Relaxed structures: MnFe5Pd3Ni3

One point defect at a time was put into MnFe5Pd3Ni3: Mn-on-Ni antisite (site 2 of 3); Ni vacancy (site 3 of 3). The perfect cell has 36 atoms. Its lattice was held, and the atoms relaxed.

MnFe5Pd3Ni3 (Cm), spin-polarized, relaxed in PBEsol:
{"group": "Cm", "cell": {"a": 10.891, "b": 3.678, "c": 8.146, "beta": 116.64}, "sites": [["Fe", "2a", 0.0053, 0.5, 0.5067], ["Fe", "2a", 0.1619, 0, 0.506], ["Fe", "2a", 0.1768, 0.5, 0.9921], ["Fe", "2a", 0.3223, 0, 0.9929], ["Fe", "2a", 0.3386, 0.5, 0.5043], ["Mn", "2a", 0.4961, 0.5, 0.9977], ["Ni", "2a", 0.0865, 0, 0.7481], ["Ni", "2a", 0.2446, 0.5, 0.7443], ["Ni", "2a", 0.4169, 0.5, 0.254], ["Pd", "2a", 0.0782, 0.5, 0.249], ["Pd", "2a", 0.2558, 0, 0.2542], ["Pd", "2a", 0.417, 0, 0.7506]]}

MnFe5Pd3Ni3 (Cm), spin-polarized, relaxed in r2SCAN:
{"group": "Cm", "cell": {"a": 11.124, "b": 3.742, "c": 8.194, "beta": 117.11}, "sites": [["Fe", "2a", 0.0059, 0.5, 0.5069], ["Fe", "2a", 0.1616, 0, 0.5062], ["Fe", "2a", 0.1769, 0.5, 0.9906], ["Fe", "2a", 0.3219, 0, 0.9929], ["Fe", "2a", 0.3386, 0.5, 0.5053], ["Mn", "2a", 0.4964, 0.5, 0.9973], ["Ni", "2a", 0.086, 0, 0.7478], ["Ni", "2a", 0.2446, 0.5, 0.7428], ["Ni", "2a", 0.417, 0.5, 0.2557], ["Pd", "2a", 0.0779, 0.5, 0.2477], ["Pd", "2a", 0.2563, 0, 0.2564], ["Pd", "2a", 0.4168, 0, 0.7504]]}

A neutral Mn-on-Ni antisite (site 2 of 3) in MnFe5Pd3Ni3 (Cm), 36-atom cell, spin-polarized, relaxed in PBEsol:
36
Lattice="5.4452 -5.5169 -0.0084 -5.4452 -5.5169 0.0084 3.6413 0 -7.2868" pbc="T T T"
Pd 3.585 -9.199 -5.474
Pd 3.591 -5.517 -5.478
Pd 3.585 -1.835 -5.474
Ni 1.81 -7.354 -5.441
Pd 5.501 -7.364 -5.431
Pd 0.053 -5.517 -5.438
Ni 7.256 -5.517 -5.426
Ni 1.81 -3.68 -5.441
Pd 5.501 -3.669 -5.431
Fe 1.853 -9.195 -3.586
Fe 0.049 -7.354 -3.602
Fe 3.555 -7.38 -3.634
Fe -1.873 -5.517 -3.576
Fe 1.838 -5.517 -3.633
Fe 5.508 -5.517 -3.64
Fe 0.049 -3.68 -3.602
Fe 3.555 -3.654 -3.634
Fe 1.853 -1.839 -3.586
Ni -1.847 -7.364 -1.851
Mn 3.579 -5.517 -1.885
Ni -1.847 -3.67 -1.851
Pd 0 -9.196 -1.816
Ni 1.863 -7.361 -1.835
Ni -3.595 -5.517 -1.827
Pd 0.024 -5.517 -1.811
Ni 1.863 -3.673 -1.835
Pd 0 -1.838 -1.816
Fe -3.504 -7.35 -0.056
Fe -1.904 -5.517 -0.059
Fe -3.504 -3.684 -0.056
Mn -0.022 -7.358 -0.019
Fe 3.533 -7.367 -0.037
Fe 1.96 -5.517 -0.035
Mn 5.413 -5.517 -0.009
Mn -0.022 -3.676 -0.019
Fe 3.533 -3.667 -0.037

A neutral Mn-on-Ni antisite (site 2 of 3) in MnFe5Pd3Ni3 (Cm), 36-atom cell, spin-polarized, relaxed in r2SCAN:
36
Lattice="5.5622 -5.6131 -0.0097 -5.5622 -5.6131 0.0097 3.7211 0 -7.3003" pbc="T T T"
Fe 5.65 -5.613 -7.296
Pd 3.664 -9.356 -5.51
Ni 7.42 -5.613 -5.514
Pd 3.664 -1.87 -5.51
Ni 1.842 -7.479 -5.438
Pd 5.618 -7.497 -5.422
Pd 0.046 -5.613 -5.443
Pd 3.679 -5.613 -5.411
Ni 1.842 -3.747 -5.438
Pd 5.618 -3.729 -5.422
Fe 1.832 -5.613 -3.651
Fe 5.719 -5.613 -3.658
Fe 1.907 -9.367 -3.6
Fe 3.613 -7.551 -3.642
Fe 0.039 -7.473 -3.606
Fe -1.93 -5.613 -3.61
Fe 0.039 -3.754 -3.606
Fe 3.613 -3.675 -3.642
Fe 1.907 -1.86 -3.6
Ni -1.881 -7.491 -1.865
Mn 3.668 -5.613 -1.873
Ni -1.881 -3.736 -1.865
Pd 0.002 -9.35 -1.821
Ni 1.892 -7.483 -1.844
Ni -3.657 -5.613 -1.824
Pd 0.009 -5.613 -1.827
Ni 1.892 -3.743 -1.844
Pd 0.002 -1.876 -1.821
Fe -3.563 -7.493 -0.069
Fe -3.563 -3.733 -0.069
Mn -0.022 -7.457 -0.008
Fe 3.596 -7.547 -0.033
Mn -5.527 -5.613 0.005
Fe -1.929 -5.613 -0.028
Mn -0.022 -3.77 -0.008
Fe 3.596 -3.679 -0.033

A neutral Ni vacancy (site 3 of 3) in MnFe5Pd3Ni3 (Cm), 36-atom cell, spin-polarized, relaxed in PBEsol:
35
Lattice="5.4452 -5.5169 -0.0084 -5.4452 -5.5169 0.0084 3.6413 0 -7.2868" pbc="T T T"
Pd 3.587 -9.197 -5.461
Pd 0.057 -5.517 -5.465
Pd 3.571 -5.517 -5.498
Pd 3.587 -1.837 -5.461
Ni 1.806 -7.356 -5.446
Pd 5.498 -7.351 -5.433
Ni 7.256 -5.517 -5.386
Ni 1.806 -3.678 -5.446
Pd 5.498 -3.682 -5.433
Fe 1.859 -9.167 -3.585
Fe 0.052 -7.35 -3.611
Fe 3.561 -7.337 -3.604
Fe 1.849 -5.517 -3.604
Fe 5.471 -5.517 -3.613
Fe 0.052 -3.684 -3.611
Fe 3.561 -3.697 -3.604
Fe 1.859 -1.867 -3.585
Fe -1.894 -5.517 -3.543
Ni -1.844 -7.377 -1.869
Ni 3.601 -5.517 -1.859
Ni -1.844 -3.656 -1.869
Pd 0.035 -9.223 -1.812
Ni 1.861 -7.354 -1.834
Pd 0.002 -5.517 -1.815
Ni 1.861 -3.68 -1.834
Pd 0.035 -1.81 -1.812
Fe -3.484 -7.383 -0.065
Fe 3.539 -7.345 -0.05
Fe -1.938 -5.517 -0.12
Fe 1.955 -5.517 -0.053
Fe -3.484 -3.651 -0.065
Fe 3.539 -3.689 -0.05
Mn -0.043 -7.359 -0.019
Mn 5.403 -5.517 -0.015
Mn -0.043 -3.675 -0.019

A neutral Ni vacancy (site 3 of 3) in MnFe5Pd3Ni3 (Cm), 36-atom cell, spin-polarized, relaxed in r2SCAN:
35
Lattice="5.5622 -5.6131 -0.0097 -5.5622 -5.6131 0.0097 3.7211 0 -7.3003" pbc="T T T"
Pd 3.662 -9.362 -5.47
Ni 1.841 -7.485 -5.461
Pd 0.058 -5.613 -5.51
Pd 3.649 -5.613 -5.524
Ni 1.841 -3.742 -5.461
Pd 3.662 -1.865 -5.47
Pd 5.614 -7.482 -5.414
Pd 5.614 -3.744 -5.414
Ni 7.405 -5.613 -5.341
Fe 1.909 -9.335 -3.571
Fe 0.057 -7.458 -3.62
Fe 3.626 -7.468 -3.616
Fe -1.901 -5.613 -3.552
Fe 1.881 -5.613 -3.624
Fe 5.575 -5.613 -3.601
Fe 0.057 -3.768 -3.62
Fe 3.626 -3.758 -3.616
Fe 1.909 -1.892 -3.571
Ni -1.873 -7.504 -1.885
Ni 3.679 -5.613 -1.887
Ni -1.873 -3.722 -1.885
Pd 0.023 -9.368 -1.823
Ni 1.9 -7.476 -1.84
Pd 0.016 -5.613 -1.8
Ni 1.9 -3.75 -1.84
Pd 0.023 -1.858 -1.823
Fe -3.558 -7.53 -0.077
Fe -1.978 -5.613 -0.144
Fe 2.018 -5.613 -0.053
Fe -3.558 -3.696 -0.077
Mn -0.037 -7.494 -0.013
Fe 3.611 -7.471 -0.042
Mn 5.508 -5.613 -0.03
Fe 3.611 -3.755 -0.042
Mn -0.037 -3.732 -0.013
